Hexagonal Ta4AuHgC2 from first principles

Ta4AuHgC2 was modelled from Hf4AuZnC2 (P-6m2) by replacing Zn by Hg, then replacing Hf by Ta.

VASP relaxed the cell in r2SCAN, with PBE PAW potentials (C, Ta_pv, Au, Hg), a 520 eV cutoff, Gaussian smearing of 0.1 eV. That geometry also served for the hybrid HSE06 (VASP). A copy was also relaxed with the machine-learned potential PET-OMAD-S and LAK (VASP).

Computing times, on virtual CPUs of a shared Intel Xeon server
Method | k-points | One run
r2SCAN (VASP) | 13×13×3 | not given
r2SCAN (GPAW) | 13×13×3 | 2.3 min on 8 CPUs
LAK (VASP) | 13×13×3 | not given
MS-B86bl (VASP) | 13×13×3 | not given
HSE06 (VASP) | 14×14×4 | not given
PET-OMAD-S | n/a | under 1 s on 1 CPU
One run is the wall time to compute the 8-atom cell from scratch, at fixed geometry with those k-points, plus any analysis of its bands, orbitals and charges, which differs between methods. HSE06 (VASP) takes its exact exchange from every second k-point along each axis.

The formation energy's elemental references include diamond-cubic C. HSE06 tends to make a metal's bands too wide and its moments too large, so a GGA is often nearer to measurement. The density of states is a broadened average over interpolated bands, and can be 20% or more from the value at the Fermi level itself.

The crystal is hexagonal (P-6m2). Its primitive cell in extended XYZ format, in Å:
8
Lattice="3.151 0 0 -1.5755 2.7288 0 0 0 14.063" pbc="T T T"
C 1.575 0.91 3.447
C 1.575 0.91 10.616
Hg 0 1.819 7.031
Ta 0 0 4.628
Ta 0 0 9.435
Ta 0 1.819 2.25
Ta 0 1.819 11.813
Au 0 0 0

Property | Method and value
Formation energy (eV/atom) | r2SCAN gives −0.459, PET-OMAD-S gives −0.489, LAK gives −0.344
Volume per atom (Å³) | r2SCAN gives 15.11, PET-OMAD-S gives 14.73, LAK gives 15.62
Bulk modulus (GPa) | PET-OMAD-S gives 197
Density of states at E_F (states/eV per atom) | r2SCAN gives 0.38, HSE06 gives 0.31, LAK gives 0.39

It has no band gap in r2SCAN, and the states at the Fermi level are mainly Ta d. It has none in HSE06 either.

At 0 K, PET-OMAD-S finds no imaginary vibration in a supercell of 32 atoms.